Crystal record: ZrNbTe4 (C2/m)

The starting structure is a calculated one, made by putting other elements into a structure from the Materials Project or the Crystallography Open Database and relaxing it with the learned potential PET-OMat.

How was it computed?
Structure relaxed by r2SCAN+D3(BJ) in our DFT code. Also run on that structure: the hybrid HSE06+D3(BJ) (our DFT code) and the hybrid HSEsol (our DFT code). Relaxed separately: rVV10 (our DFT code).

Computing times, on virtual CPUs of a shared AMD EPYC server
Method | k-points | One run
r2SCAN+D3(BJ) (our DFT code) | 10×6×10 | 2.5 min on 1 CPU
r2SCAN+D3(BJ) (GPAW) | 10×6×10 | not given
rVV10 (our DFT code) | 10×6×10 | 1.7 min on 1 CPU
v2-sregTM (VASP) | 10×6×10 | not given
r2SCAN (our DFT code) | 10×6×10 | 70 s on 1 CPU
HSE06+D3(BJ) (our DFT code) | 10×6×10 | 47 s on 16 CPUs
HSEsol (our DFT code) | 10×6×10 | 55 s on 16 CPUs
One run is the wall time to compute the 6-atom cell from scratch, at fixed geometry with those k-points, plus any analysis of its bands, orbitals and charges, which differs between methods.

HSE06+D3(BJ) tends to make a metal's bands too wide and its moments too large, so a GGA is often nearer to measurement. HSEsol tends to make a metal's bands too wide and its moments too large, so a GGA is often nearer to measurement. HSEsol is HSE06's screened hybrid on PBEsol in place of PBE. The density of states is a broadened average over interpolated bands, and can be 20% or more from the value at the Fermi level itself.

Where are the atoms?
{"space_group": "C2/m (No. 12)", "abc_angstrom": [15.065, 3.817, 6.62], "angles": [90, 115.99, 90], "sites": [["Zr", "2a", 0, 0, 0], ["Nb", "2d", 0, 0.5, 0.5], ["Te", "4i", 0.132, 0, 0.7921], ["Te", "4i", 0.634, 0, 0.3068]]}

What does the calculation predict?
Property | Method and value
Formation energy (eV/atom) | r2SCAN+D3(BJ) gives −0.754, rVV10 gives −0.578
Volume per atom (Å³) | r2SCAN+D3(BJ) gives 28.52, rVV10 gives 29.42
Density of states at E_F (states/eV per atom) | r2SCAN+D3(BJ) gives 0.53, HSE06+D3(BJ) gives 0.44, rVV10 gives 0.61, HSEsol gives 0.44
Highest phonon at Γ (cm⁻¹) | rVV10 gives 217

It has no band gap in r2SCAN+D3(BJ), and the states at the Fermi level are mainly Nb d and Te p. It has none in HSE06+D3(BJ) or HSEsol either.

What is known of its stability?
At 0 K, rVV10 finds no imaginary vibration at the zone centre.